Na2TeCl3Br3 (R3m)

Na2TeCl3Br3 was modelled from K2TeCl3Br3 (R3m; itself made from K2TeBr6 by substitution) by replacing K by Na.

Method
We optimised the atoms and lattice with plane-wave PBEsol in GPAW, keeping the symmetry. We then ran the hybrid HSE03 (VASP) on the result. For comparison we relaxed it with the machine-learned potential PET-OMAD-S+D3(BJ).

Computing times, on virtual CPUs of a shared server
Method | k-points | One run
PBEsol (GPAW) | 4×4×4 | 72 s on 2 CPUs
r2SCAN+rVV10 (VASP) | 4×4×4 | not given
HSE03 (VASP) | 2×2×2 | not given
PET-OMAD-S+D3(BJ) | n/a | under 1 s on 1 CPU
One run is the wall time to compute the 9-atom cell from scratch, at fixed geometry with those k-points, plus any analysis of its bands, orbitals and charges, which differs between methods.

An atom moved by 0.9 Å as the cell relaxed, so its bonds may not be those that it was built with. A machine-learned potential finds that this structure, once disturbed, distorts and gains at least 73 meV per atom. Spin-orbit coupling is left out of the properties listed below, though the crystal holds Te. The formation energy's elemental references include the Br2 molecule.

Structure
The crystal is trigonal (R3m). Its primitive cell in extended XYZ format, in Å:
9
Lattice="3.646 2.105 6.0853 -3.646 2.105 6.0853 0 -4.21 6.0853" pbc="T T T"
Cl 1.902 -1.098 10.573
Cl 0 2.196 10.573
Cl -1.902 -1.098 10.573
Na 0 0 14.608
Na 0 0 3.742
Br -1.791 1.034 7.665
Br 0 -2.068 7.665
Br 1.791 1.034 7.665
Te 0 0 18.215

Properties
Property | PBEsol | HSE03 | PET-OMAD-S+D3(BJ)
Band gap (eV) | 2.00 | 2.61 | n/a
Formation energy (eV/atom) | −1.059 | n/a | −1.109
Volume per atom (Å³) | 31.14 | n/a | 28.83
Harmonic-mean electron mass (m_e) | 0.441 | n/a | n/a

In PBEsol the gap is indirect; the valence edge is mainly Br p and Cl p. Local-orbital PBE in the program SIESTA disagrees on the volume per atom, giving 33.43 Å³.

Stability
At 0 K, PBEsol finds it unstable, with imaginary vibration at the zone centre (down to 56i cm⁻¹).